Relaxed structures: InGa3AsSb3

One point defect at a time was put into InGa3AsSb3: As vacancy; In vacancy. The perfect cell has 32 atoms. Its lattice was held, and the atoms relaxed.

InGa3AsSb3 (Pmm2), relaxed in r2SCAN (our DFT code):
{"group": "Pmm2", "cell": {"a": 4.328, "b": 4.339, "c": 12.249}, "sites": [["As", "1b", 0, 0.5, 0.3616], ["Ga", "1a", 0, 0, 0.0044], ["Ga", "1d", 0.5, 0.5, 0.2537], ["Ga", "1d", 0.5, 0.5, 0.7541], ["In", "1a", 0, 0, 0.4867], ["Sb", "1b", 0, 0.5, 0.8796], ["Sb", "1c", 0.5, 0, 0.1293], ["Sb", "1c", 0.5, 0, 0.6305]]}

InGa3AsSb3 (Pmm2), relaxed in PBEsol (our DFT code):
{"group": "Pmm2", "cell": {"a": 4.309, "b": 4.331, "c": 12.205}, "sites": [["As", "1b", 0, 0.5, 0.3619], ["Ga", "1a", 0, 0, 0.0042], ["Ga", "1d", 0.5, 0.5, 0.2539], ["Ga", "1d", 0.5, 0.5, 0.7538], ["In", "1a", 0, 0, 0.4865], ["Sb", "1b", 0, 0.5, 0.8797], ["Sb", "1c", 0.5, 0, 0.1296], ["Sb", "1c", 0.5, 0, 0.6305]]}

InGa3AsSb3 (Pmm2), relaxed in SG4 (VASP):
{"group": "Pmm2", "cell": {"a": 4.302, "b": 4.327, "c": 12.186}, "sites": [["As", "1b", 0, 0.5, 0.3616], ["Ga", "1a", 0, 0, 0.0043], ["Ga", "1d", 0.5, 0.5, 0.254], ["Ga", "1d", 0.5, 0.5, 0.7539], ["In", "1a", 0, 0, 0.4862], ["Sb", "1b", 0, 0.5, 0.8798], ["Sb", "1c", 0.5, 0, 0.1297], ["Sb", "1c", 0.5, 0, 0.6306]]}

InGa3AsSb3 (Pmm2), relaxed in HSE06 (our DFT code):
{"group": "Pmm2", "cell": {"a": 4.323, "b": 4.341, "c": 12.271}, "sites": [["As", "1a", 0, 0, 0.3623], ["Ga", "1b", 0, 0.5, 0.0042], ["Ga", "1c", 0.5, 0, 0.2538], ["Ga", "1c", 0.5, 0, 0.7538], ["In", "1b", 0, 0.5, 0.487], ["Sb", "1a", 0, 0, 0.8794], ["Sb", "1d", 0.5, 0.5, 0.1293], ["Sb", "1d", 0.5, 0.5, 0.6301]]}

A neutral As vacancy in InGa3AsSb3 (Pmm2), 32-atom cell, relaxed in r2SCAN (our DFT code):
31
Lattice="8.6771 0 0 4.3386 -8.6557 0 -4.3386 0 -12.2486" pbc="T T T"
Sb -2.169 -0.002 -10.848
Sb 2.17 -0.002 -10.765
Sb 6.508 -4.359 -10.744
Sb 2.17 -4.3 -10.744
Ga 2.17 -6.502 -9.254
Ga -2.169 -2.157 -9.254
Ga 6.508 -6.542 -9.156
Ga 2.169 -2.117 -9.156
Sb 4.295 -6.654 -7.678
Sb 8.722 -6.654 -7.678
Sb -0.044 -2.005 -7.678
Sb 4.383 -2.005 -7.678
In 0 -4.329 -6.147
In 4.339 -4.329 -6.147
In -0.505 -0.001 -5.589
In 4.844 -0.002 -5.589
As 2.17 -0.002 -4.672
As 6.508 -4.494 -4.576
As 2.17 -4.165 -4.576
Ga 6.508 -6.636 -3.242
Ga 2.169 -2.022 -3.242
Ga 2.17 -5.999 -2.988
Ga 6.507 -2.66 -2.988
Sb 4.372 -6.497 -1.64
Sb 8.646 -6.497 -1.64
Sb 4.306 -2.162 -1.64
Sb 8.709 -2.162 -1.64
Ga 4.382 -0.001 -0.082
Ga 8.635 -0.002 -0.082
Ga 4.339 -4.329 -0.043
Ga 8.677 -4.329 -0.044

A neutral As vacancy in InGa3AsSb3 (Pmm2), 32-atom cell, relaxed in HSE06 (our DFT code):
31
Lattice="8.6815 0 0 4.3407 -8.6452 0 -4.3407 0 -12.2712" pbc="T T T"
Sb -2.17 -0.002 -10.865
Sb 6.511 -4.357 -10.765
Sb 2.171 -4.291 -10.765
Sb 2.171 -0.002 -10.785
Ga 2.17 -6.491 -9.272
Ga -2.17 -2.157 -9.272
Ga 6.511 -6.532 -9.172
Ga 2.171 -2.117 -9.172
Sb 4.295 -6.641 -7.693
Sb 8.727 -6.641 -7.694
Sb -0.044 -2.008 -7.694
Sb 4.387 -2.007 -7.693
In 0 -4.324 -6.158
In 4.341 -4.324 -6.158
In -0.475 -0.002 -5.616
In 4.817 -0.001 -5.616
As 2.171 -0.002 -4.663
As 6.511 -4.48 -4.592
As 2.171 -4.168 -4.592
Ga 6.511 -6.615 -3.243
Ga 2.172 -2.033 -3.243
Ga 2.169 -5.999 -2.991
Ga 6.513 -2.649 -2.991
Sb 4.374 -6.487 -1.64
Sb 8.647 -6.488 -1.64
Sb 4.308 -2.162 -1.64
Sb 8.717 -2.16 -1.64
Ga 4.382 -0.002 -0.079
Ga 8.641 -0.001 -0.079
Ga 4.341 -4.324 -0.04
Ga 8.682 -4.324 -0.042

A neutral In vacancy in InGa3AsSb3 (Pmm2), 32-atom cell, relaxed in r2SCAN (our DFT code):
{"group": "Fmm2", "cell": {"a": 8.677, "b": 17.311, "c": 24.497}, "sites": [["As", "8b", 0.25, 0.25, 0.3188], ["As", "8d", 0.2323, 0, 0.3139], ["Ga", "4a", 0, 0, 0.4926], ["Ga", "4a", 0, 0, 0.9985], ["Ga", "8c", 0, 0.2485, 0.4994], ["Ga", "16e", 0.2458, 0.1202, 0.8702], ["Ga", "16e", 0.246, 0.1215, 0.125], ["In", "4a", 0, 0, 0.762], ["In", "8c", 0, 0.2378, 0.2561], ["Sb", "8b", 0.25, 0.25, 0.0636], ["Sb", "8c", 0, 0.0941, 0.1887], ["Sb", "8c", 0, 0.1254, 0.9366], ["Sb", "8c", 0, 0.1271, 0.433], ["Sb", "8c", 0, 0.1285, 0.6862], ["Sb", "8d", 0.243, 0, 0.5585]]}

A neutral In vacancy in InGa3AsSb3 (Pmm2), 32-atom cell, relaxed in PBEsol (our DFT code):
{"group": "Fmm2", "cell": {"a": 8.662, "b": 17.236, "c": 24.41}, "sites": [["As", "8b", 0.25, 0.25, 0.3188], ["As", "8d", 0.2272, 0, 0.3116], ["Ga", "4a", 0, 0, 0.493], ["Ga", "4a", 0, 0, 0.9985], ["Ga", "8c", 0, 0.2485, 0.4993], ["Ga", "16e", 0.2431, 0.1217, 0.1259], ["Ga", "16e", 0.2461, 0.1196, 0.8693], ["In", "4a", 0, 0, 0.7625], ["In", "8c", 0, 0.239, 0.2558], ["Sb", "8b", 0.25, 0.25, 0.0638], ["Sb", "8c", 0, 0.0933, 0.1911], ["Sb", "8c", 0, 0.1252, 0.9361], ["Sb", "8c", 0, 0.127, 0.4328], ["Sb", "8c", 0, 0.1277, 0.6859], ["Sb", "8d", 0.2437, 0, 0.559]]}

A neutral In vacancy in InGa3AsSb3 (Pmm2), 32-atom cell, relaxed in SG4 (VASP):
{"group": "Fmm2", "cell": {"a": 8.653, "b": 17.209, "c": 24.373}, "sites": [["As", "8b", 0.25, 0.25, 0.319], ["As", "8d", 0.2249, 0, 0.311], ["Ga", "4a", 0, 0, 0.4925], ["Ga", "4a", 0, 0, 0.9986], ["Ga", "8c", 0, 0.2484, 0.4994], ["Ga", "16e", 0.2432, 0.1216, 0.1261], ["Ga", "16e", 0.2457, 0.1193, 0.8691], ["In", "4a", 0, 0, 0.7632], ["In", "8c", 0, 0.2383, 0.2559], ["Sb", "8b", 0.25, 0.25, 0.064], ["Sb", "8c", 0, 0.0922, 0.1913], ["Sb", "8c", 0, 0.1252, 0.9361], ["Sb", "8c", 0, 0.1272, 0.4324], ["Sb", "8c", 0, 0.1278, 0.6862], ["Sb", "8d", 0.2432, 0, 0.559]]}

A neutral In vacancy in InGa3AsSb3 (Pmm2), 32-atom cell, relaxed in HSE06 (our DFT code):
{"group": "Fmm2", "cell": {"a": 8.681, "b": 17.29, "c": 24.542}, "sites": [["As", "8b", 0.25, 0.25, 0.3186], ["As", "8d", 0.2313, 0, 0.3135], ["Ga", "4a", 0, 0, 0.4923], ["Ga", "4a", 0, 0, 0.9986], ["Ga", "8c", 0, 0.2483, 0.4997], ["Ga", "16e", 0.2454, 0.1201, 0.8702], ["Ga", "16e", 0.2469, 0.121, 0.1249], ["In", "4a", 0, 0, 0.7623], ["In", "8c", 0, 0.2374, 0.2562], ["Sb", "8b", 0.25, 0.25, 0.064], ["Sb", "8c", 0, 0.0918, 0.1882], ["Sb", "8c", 0, 0.1255, 0.9367], ["Sb", "8c", 0, 0.1273, 0.4328], ["Sb", "8c", 0, 0.1288, 0.6866], ["Sb", "8d", 0.2425, 0, 0.5582]]}
